Relaxed structures: Pb2Bi2Te5

In Pb2Bi2Te5, every Pb atom was replaced by Cd or Pt. Each began in the structure of Pb2Bi2Te5, and the atoms and the lattice relaxed within its symmetry.

Pb2Bi2Te5 (P-3m1), relaxed in rev-vdW-DF2 (VASP):
{"group": "P-3m1", "cell": {"a": 4.487, "c": 18.198}, "sites": [["Bi", "2d", "1/3", "2/3", 0.1095], ["Pb", "2c", 0, 0, 0.3385], ["Te", "1a", 0, 0, 0], ["Te", "2d", "1/3", "2/3", 0.4269], ["Te", "2d", "1/3", "2/3", 0.7971]]}

Cd2Bi2Te5 (P-3m1), relaxed in LDA (SIESTA):
{"group": "P-3m1", "cell": {"a": 4.419, "c": 16.433}, "sites": [["Bi", "2d", "1/3", "2/3", 0.1201], ["Cd", "2c", 0, 0, 0.3563], ["Te", "1a", 0, 0, 0], ["Te", "2d", "1/3", "2/3", 0.4215], ["Te", "2d", "1/3", "2/3", 0.7724]]}

Pt2Bi2Te5 (P-3m1), unstable to distortion according to a learned potential, relaxed in LDA (SIESTA):
{"group": "P-3m1", "cell": {"a": 4.042, "c": 16.931}, "sites": [["Bi", "2d", "1/3", "2/3", 0.1252], ["Pt", "2c", 0, 0, 0.3502], ["Te", "1a", 0, 0, 0], ["Te", "2d", "1/3", "2/3", 0.4293], ["Te", "2d", "1/3", "2/3", 0.735]]}

Cd2Bi2Te5 (P-3m1), held on the lattice of Pb2Bi2Te5, relaxed in rev-vdW-DF2 (VASP):
{"group": "P-3m1", "cell": {"a": 4.488, "c": 18.184}, "sites": [["Bi", "2d", "1/3", "2/3", 0.112], ["Cd", "2c", 0, 0, 0.3561], ["Te", "1a", 0, 0, 0], ["Te", "2d", "1/3", "2/3", 0.4078], ["Te", "2d", "1/3", "2/3", 0.7929]]}

Cd2Bi2Te5 (P-3m1), held on the lattice of Pb2Bi2Te5, relaxed in LDA (SIESTA):
{"group": "P-3m1", "cell": {"a": 4.436, "c": 17.651}, "sites": [["Bi", "2d", "1/3", "2/3", 0.1147], ["Cd", "2c", 0, 0, 0.3536], ["Te", "1a", 0, 0, 0], ["Te", "2d", "1/3", "2/3", 0.4088], ["Te", "2d", "1/3", "2/3", 0.7857]]}
